Crystal record: NbCoB2 (Pnma)

The starting structure is Materials Project mp-20877.

VASP relaxed the atoms and the lattice in PBE, with PBE PAW potentials (B, Co, Nb_pv), a 520 eV cutoff, Gaussian smearing of 0.1 eV and 5×9×3 k-points along the computed cell's own vectors. The spins are collinear and spin–orbit coupling is left out, so no moment has an orbital part. An atom's moment is the part within a sphere round it, so the atoms' moments needn't add up to the cell's.

Computing times, on virtual CPUs of a shared Intel Xeon server
Method | k-points | Work | Runs | Total CPU time
PBE (VASP) | 5×9×3 | 1 cell of 16 atoms, relaxed | 5 | 41 min
A total includes any relaxation, mostly from another method's geometry, and further runs for band edges, spin states, other properties or references, whose cells and meshes can differ.

The PBE formation energy is against the pure elements, each relaxed by the same method, and has no fitted corrections. In a test on known compounds, such values lay typically 0.05 eV per atom from measured enthalpies, and over 0.18 in one case of ten. It doesn't show whether the crystal is stable against other compounds.

Net spin moment of the 16-atom cell: PBE gives 0.00 μB
Formation energy: PBE gives −0.612 eV/atom
Volume: PBE gives 9.66 Å³ per atom

In PBE the state given has no atom with a moment of 0.1 μB or more, and no gap or one of under 0.1 eV. Its spins started with sizes of 2.5 μB on Co. The crystal was first relaxed from a start with parallel spins, and two other patterns of signs were then tried at that geometry. Both ended with much the same moments as the first. An order that wasn't tried may lie lower. The relaxation kept the symmetry of the atoms and their starting spins. Any distortions of under 0.02 Å were then averaged out.

The crystal is orthorhombic (Pnma). Its 16-atom cell in extended XYZ format, in Å:
16
Lattice="5.9692 0 0 0 3.158 0 0 0 8.1968" pbc="T T T"
B 0.991 0.789 1.401
B 4.978 2.368 6.796
B 3.976 0.789 2.698
B 1.993 2.368 5.499
B 1.385 0.789 4.731
B 1.599 2.368 0.633
B 4.37 0.789 7.564
B 4.584 2.368 3.466
Co 3.034 2.368 7.271
Co 0.05 2.368 5.024
Co 2.935 0.789 0.925
Co 5.919 0.789 3.173
Nb 0.811 0.789 7.112
Nb 5.159 2.368 1.084
Nb 3.795 0.789 5.183
Nb 2.174 2.368 3.014

Spin moments in μB, in the same order of atoms:
PBE: 0.00 0.00 0.00 0.00 0.00 0.00 0.00 0.00 0.00 0.00 0.00 0.00 0.00 0.00 0.00 0.00

The measured lattice constant a is 6.057 Å (Crystallography Open Database entry 1510988, 1975), while PBE gives 5.969 Å. The measured lattice constant b is 3.127 Å (Crystallography Open Database entry 1510988, 1975), while PBE gives 3.158 Å. The measured lattice constant c is 8.215 Å (Crystallography Open Database entry 1510988, 1975), while PBE gives 8.197 Å.